Relaxed structures: ZrTiGe2Si2

Films of ZrTiGe2Si2 with (100) faces were cut to different thicknesses. Each has the bulk's composition, and bare surfaces. Indices refer to the conventional cell of the ordered crystal (C2). The in-plane lattice was held at the bulk's, and all atoms relaxed.

The (100) surface of ZrTiGe2Si2 (C2), 4.4 Å film, relaxed in r2SCAN (VASP):
12
Lattice="5.104 0 0 0 8.665 0 0 0 15.1835" pbc="T T F"
Ge 4.08 4.28 6.172
Ge 1.179 5.799 6.408
Si 2.402 2.403 6.498
Si 3.838 0.48 6.592
Zr 1.257 8.519 6.562
Ti 3.661 6.68 7.357
Ti 0.058 2.347 7.827
Zr 2.462 4.186 8.622
Si 4.985 4.813 8.591
Si 1.318 6.736 8.686
Ge 2.54 1.467 8.776
Ge 4.743 8.613 9.012

The (100) surface of ZrTiGe2Si2 (C2), 6.6 Å film, relaxed in r2SCAN (VASP):
18
Lattice="5.104 0 0 0 8.665 0 0 0 17.367" pbc="T T F"
Ge 1.255 5.856 6.375
Zr 1.229 8.611 6.435
Si 3.796 0.595 6.583
Si 1.536 2.668 6.621
Ge 4.359 3.838 6.631
Ti 3.771 6.513 6.656
Ge 2.48 1.366 8.683
Ti 5.031 2.11 8.683
Zr 2.48 4.371 8.683
Si 5.031 5.306 8.683
Si 2.48 7.259 8.683
Ge 5.031 7.911 8.683
Si 3.423 2.668 10.746
Ge 0.6 3.838 10.736
Ti 1.188 6.513 10.711
Si 1.163 0.595 10.784
Zr 3.73 8.611 10.932
Ge 3.704 5.856 10.992

The (100) surface of ZrTiGe2Si2 (C2), 8.7 Å film, relaxed in r2SCAN (VASP):
24
Lattice="5.104 0 0 0 8.665 0 0 0 19.5505" pbc="T T F"
Ge 1.286 5.906 6.389
Si 1.551 2.614 6.509
Zr 1.207 8.61 6.495
Ge 4.556 3.926 6.597
Si 3.78 0.499 6.695
Ti 3.794 6.503 6.727
Zr 2.499 4.313 8.482
Ge 2.49 1.388 8.645
Ti 5.016 2.135 8.642
Si 5.065 5.283 8.746
Si 2.376 7.257 8.731
Ge 4.973 7.89 8.772
Si 1.133 0.95 10.804
Si 3.822 2.924 10.819
Ge 1.225 3.558 10.778
Ge 3.709 5.721 10.905
Ti 1.183 6.468 10.908
Zr 3.7 8.645 11.069
Ti 2.404 2.17 12.823
Si 2.419 4.831 12.856
Si 4.648 6.946 13.041
Ge 1.643 8.258 12.954
Zr 4.992 4.278 13.056
Ge 4.912 1.573 13.161
